Crystal record: BiVAs2Br2 (Pmm2)

This crystal was derived from BiVN2Br2 (P-6m2; itself made from WS2 by substitution) by replacing N by As.

Method
We optimised the atoms and lattice with plane-wave PBE+D3(BJ) in VASP, keeping the symmetry. We then ran r2SCAN+rVV10 (VASP) and AM05 (Quantum ESPRESSO) on the result.

Computing times, on virtual CPUs of a shared server
Method | k-points | One run
PBE+D3(BJ) (VASP) | 9×5×3 | not given
AM05 (Quantum ESPRESSO) | 9×5×3 | 5.6 min on 16 CPUs
r2SCAN+rVV10 (VASP) | 9×5×3 | not given
One run is the wall time to compute the 12-atom cell from scratch, at fixed geometry with those k-points, plus any analysis of its bands, orbitals and charges, which differs between methods.

An atom moved by 2.1 Å as the cell relaxed, so its bonds may not be those that it was built with. The cell's proportions changed by 43% as it relaxed. A machine-learned potential finds that this structure, once disturbed, distorts and gains at least 69 meV per atom. The density of states is a broadened average over interpolated bands, and can be 20% or more from the value at the Fermi level itself. The formation energy's elemental references include the Br2 molecule. The spins were started antiparallel, and another order may lie lower.

Structure
data_BiVAs2Br2
_symmetry_space_group_name_H-M 'Pmm2'
_symmetry_Int_Tables_number 25
_cell_length_a 3.512
_cell_length_b 15.591
_cell_length_c 5.821
_cell_angle_alpha 90
_cell_angle_beta 90
_cell_angle_gamma 90
loop_
_atom_site_label
_atom_site_fract_x
_atom_site_fract_y
_atom_site_fract_z
As1 0.5 0.3164 0.9191
V1 0.5 0 0.8666
Br1 0.5 0.1072 0.5273
Bi1 0.5 0.5 0.0337
As2 0 0.3162 0.6323
V2 0 0 0.3667
Br2 0 0.1073 0.0289
Bi2 0 0.5 0.5177

Properties
Formation energy (eV/atom): PBE+D3(BJ) gives −0.312
Volume per atom (Å³): PBE+D3(BJ) gives 26.56
Density of states within 0.4 eV of E_F (states/eV per atom): PBE+D3(BJ) gives 0.42, r2SCAN+rVV10 gives 0.28, AM05 gives 0.51

It has no band gap in PBE+D3(BJ), and the states at the Fermi level are mainly V d. Local-orbital optB88-vdW in the program SIESTA disagrees on the volume per atom, giving 28.80 Å³.